Fe6InSi (R-3m)

This crystal was derived from Fe6AlSi (R-3m; itself made from Fe3Si by substitution) by replacing Al by In.

VASP relaxed the cell in r2SCAN, with PBE PAW potentials (Si, Fe, In_d), a 450 eV cutoff, Gaussian smearing of 0.1 eV. A copy was also relaxed with PBEsol (VASP) and the machine-learned potential PET-OMat-S.

Computing times, on virtual CPUs of a shared Intel Xeon server
Method | k-points | One run
r2SCAN (VASP) | 12×12×12 | not given
r2SCAN (GPAW) | 12×12×12 | 24 min on 8 CPUs
PBEsol (VASP) | 12×12×12 | not given
r2SCAN+rVV10 (VASP) | 12×12×12 | not given
PET-OMat-S | n/a | under 1 s on 1 CPU
One run is the wall time to compute the 8-atom cell from scratch, at fixed geometry with those k-points, plus any analysis of its bands, orbitals and charges, which differs between methods.

r2SCAN tends to overstate a metal's moments. The density of states is a broadened average over interpolated bands, and can be 20% or more from the value at the Fermi level itself. The spins were started parallel, and another order may lie lower.

The crystal is trigonal (R-3m). Its primitive cell in POSCAR format:
Fe6InSi
1.0
-4.1675 0 0
2.0838 -3.6092 0
2.0838 1.2031 6.7255
In Si Fe
1 1 6
Direct
0 0 0
0 0.5 0.5
0.2621 0.131 0.3931
0.7704 0.3852 0.1557
0.5003 0.7501 0.2504
0.2296 0.6148 0.8443
0.7379 0.869 0.6069
0.4997 0.2499 0.7496

Formation energy (eV/atom): r2SCAN gives 0.000, PBEsol gives −0.078, PET-OMat-S gives −0.033
Spin moment per atom (μB): r2SCAN gives 1.87, PBEsol gives 1.39
Volume per atom (Å³): r2SCAN gives 12.65, PBEsol gives 11.79, PET-OMat-S gives 12.25
Bulk modulus (GPa): PET-OMat-S gives 129
Density of states at E_F (states/eV per atom): r2SCAN gives 0.58, PBEsol gives 0.80

It has no band gap in r2SCAN, and the states at the Fermi level are mainly Fe d.

At 0 K, PET-OMat-S finds no imaginary vibration in a supercell of 32 atoms.